Relaxed structures: Mn3Co4Pt

In Mn3Co4Pt, every Pt atom was replaced by Fe or Pd. Each began in the structure of Mn3Co4Pt, and the atoms and the lattice relaxed within its symmetry.

Mn3Co4Pt (P-4m2), spin-polarized, relaxed in r2SCAN (VASP) (doubtful):
{"group": "P-4m2", "cell": {"a": 3.679, "c": 7.415}, "sites": [["Co", "1a", 0, 0, 0], ["Co", "1b", 0.5, 0.5, 0], ["Co", "2g", 0, 0.5, 0.2309], ["Mn", "1d", 0, 0, 0.5], ["Mn", "2g", 0, 0.5, 0.7657], ["Pt", "1c", 0.5, 0.5, 0.5]]}

Mn3Co4Pt (P-4m2), spin-polarized, relaxed in PBEsol (GPAW) (doubtful):
{"group": "P-4m2", "cell": {"a": 3.585, "c": 7.092}, "sites": [["Co", "1a", 0, 0, 0], ["Co", "1b", 0.5, 0.5, 0], ["Co", "2g", 0, 0.5, 0.2333], ["Mn", "1d", 0, 0, 0.5], ["Mn", "2g", 0, 0.5, 0.762], ["Pt", "1c", 0.5, 0.5, 0.5]]}

Mn3Co4Pd (P-4m2), spin-polarized, relaxed in PBEsol (GPAW) (doubtful):
{"group": "P-4m2", "cell": {"a": 3.575, "c": 7.118}, "sites": [["Co", "1a", 0, 0, 0], ["Co", "1b", 0.5, 0.5, 0], ["Co", "2g", 0, 0.5, 0.2318], ["Mn", "1d", 0, 0, 0.5], ["Mn", "2g", 0, 0.5, 0.7624], ["Pd", "1c", 0.5, 0.5, 0.5]]}
